Relaxed structures: TaNb3C2N2

A uniaxial stress strained TaNb3C2N2 along [010]. Positive strain is tensile. Indices refer to the conventional cell of the ordered crystal (Cm). The atoms and the rest of the lattice relaxed, so that the only stress is the imposed one.

TaNb3C2N2 (Cm), -2% uniaxial strain along [010], relaxed in LDA (VASP):
{"group": "Cm", "cell": {"a": 10.796, "b": 3.535, "c": 6.398, "beta": 126.18}, "sites": [["C", "2a", 0.0281, 0.5, 0.1861], ["C", "2a", 0.2786, 0.5, 0.1181], ["N", "2a", 0.0307, 0, 0.6985], ["N", "2a", 0.278, 0, 0.6129], ["Nb", "2a", 0.0262, 0, 0.3678], ["Nb", "2a", 0.0314, 0.5, 0.8615], ["Nb", "2a", 0.2756, 0.5, 0.4447], ["Ta", "2a", 0.2815, 0, 0.9404]]}

TaNb3C2N2 (Cm), -1% uniaxial strain along [010], relaxed in LDA (VASP):
{"group": "Cm", "cell": {"a": 10.767, "b": 3.571, "c": 6.35, "beta": 125.99}, "sites": [["C", "2a", 0.028, 0.5, 0.1877], ["C", "2a", 0.2786, 0.5, 0.1165], ["N", "2a", 0.0307, 0, 0.6997], ["N", "2a", 0.278, 0, 0.6117], ["Nb", "2a", 0.0262, 0, 0.3668], ["Nb", "2a", 0.0314, 0.5, 0.8608], ["Nb", "2a", 0.2756, 0.5, 0.4456], ["Ta", "2a", 0.2814, 0, 0.9412]]}

TaNb3C2N2 (Cm), +1% uniaxial strain along [010], relaxed in LDA (VASP):
{"group": "Cm", "cell": {"a": 10.706, "b": 3.643, "c": 6.257, "beta": 125.62}, "sites": [["C", "2a", 0.028, 0.5, 0.191], ["C", "2a", 0.2787, 0.5, 0.1132], ["N", "2a", 0.0306, 0, 0.702], ["N", "2a", 0.278, 0, 0.6095], ["Nb", "2a", 0.0262, 0, 0.3646], ["Nb", "2a", 0.0314, 0.5, 0.859], ["Nb", "2a", 0.2759, 0.5, 0.4476], ["Ta", "2a", 0.2812, 0, 0.943]]}

TaNb3C2N2 (Cm), +2% uniaxial strain along [010], relaxed in LDA (VASP):
{"group": "Cm", "cell": {"a": 10.673, "b": 3.679, "c": 6.208, "beta": 125.42}, "sites": [["C", "2a", 0.2213, 0, 0.8887], ["C", "2a", 0.4721, 0, 0.8071], ["N", "2a", 0.222, 0.5, 0.3917], ["N", "2a", 0.4694, 0.5, 0.2966], ["Nb", "2a", 0.224, 0, 0.5514], ["Nb", "2a", 0.4685, 0, 0.1418], ["Nb", "2a", 0.4738, 0.5, 0.6365], ["Ta", "2a", 0.219, 0.5, 0.0561]]}

TaNb3C2N2 (Cm), +2% uniaxial strain along [010], other dimensions held, relaxed in LDA (VASP):
{"group": "Cm", "cell": {"a": 10.737, "b": 3.679, "c": 6.304, "beta": 125.8}, "sites": [["C", "2a", 0.2213, 0, 0.8874], ["C", "2a", 0.472, 0, 0.8087], ["N", "2a", 0.222, 0.5, 0.3901], ["N", "2a", 0.4694, 0.5, 0.2979], ["Nb", "2a", 0.2242, 0, 0.5524], ["Nb", "2a", 0.4685, 0, 0.141], ["Nb", "2a", 0.4737, 0.5, 0.6356], ["Ta", "2a", 0.2189, 0.5, 0.0569]]}
